Magnetic moments of Cs2TlNiF6 (Fm-3m)

The starting structure is that of Cs2TlVF6 (Fm-3m), with V replaced by Ni.

VASP relaxed the atoms and the lattice in PBE+U, with PBE PAW potentials (F, Ni_pv, Cs_sv, Tl_d), a 520 eV cutoff, Gaussian smearing of 0.05 eV, U = 6.2 eV on Ni d and 5×5×5 k-points along the computed cell's own vectors. r2SCAN was run once at that geometry, with no U, from the same starting spins. The spins are collinear and spin–orbit coupling is left out, so no moment has an orbital part. An atom's moment is the part within a sphere round it, so the atoms' moments needn't add up to the cell's. In a test, such moments on V to Ni lay typically 0.2 to 0.4 μB from measured ordered moments. In a test, a search of spin orders like the one below ended with antiparallel spins for three in four known antiferromagnets, and with parallel ones for seven in eight ferromagnets.

Computing times, on virtual CPUs of a shared server
Method | k-points | Work | Runs | Total CPU time
PBE+U (VASP) | 5×5×5 | 1 cell of 10 atoms, relaxed | 14 | 6.4 h
r2SCAN (VASP) | 5×5×5 | 1 cell of 10 atoms, fixed geometry | 1 | 14 min
A total includes any relaxation, mostly from another method's geometry, and further runs for band edges, spin states, other properties or references, whose cells and meshes can differ.

A machine-learned potential finds that the relaxed structure, once disturbed, distorts and gains about 16 meV per atom or more. In a metal, r2SCAN tends to overstate moments. The PBE+U formation energy is against the pure elements, each relaxed by the same method but with no U on Ni. It includes the fitted corrections of Wang et al. (2021) that the Materials Project uses: −0.462 eV for each F and −2.541 eV for each Ni. In a test on known compounds, such values lay typically 0.05 eV per atom from measured enthalpies, and over 0.18 in one case of ten. It doesn't show whether the crystal is stable against other compounds.

The crystal is cubic, Fm-3m (No. 225), with a = 9.006 Å. These and the sites are of the conventional cell, and the computed one has 10 atoms.

Element | Site | Position | Spin moment in PBE+U (μB) | Spin moment in r2SCAN (μB)
F | 24e | 0, 0, 0.2278 | −0.04 | −0.03
Ni | 4a | 0, 0, 0 | 1.78 | 1.62
Cs | 8c | 1/4, 1/4, 1/4 | 0.00 | 0.00
Tl | 4b | 0, 0, 1/2 | −0.26 | −0.28

Net spin moment of the 10-atom cell: PBE+U gives 1.24 μB, r2SCAN gives 1.14 μB
Formation energy: PBE+U gives −2.515 eV/atom
Volume: PBE+U gives 18.26 Å³ per atom

In PBE+U the state given has parallel spins, and no gap or one of under 0.1 eV. Its spins started with sizes of 3 μB on Ni. The crystal was first relaxed from a start with parallel spins, and two other patterns of signs were then tried at that geometry. The first state is the one given. The nearest other had antiparallel spins that cancel, and lay 34 meV per atom of Ni above it. An order that wasn't tried may lie lower. The relaxation kept the symmetry of the atoms and their starting spins. Any distortions of under 0.02 Å were then averaged out.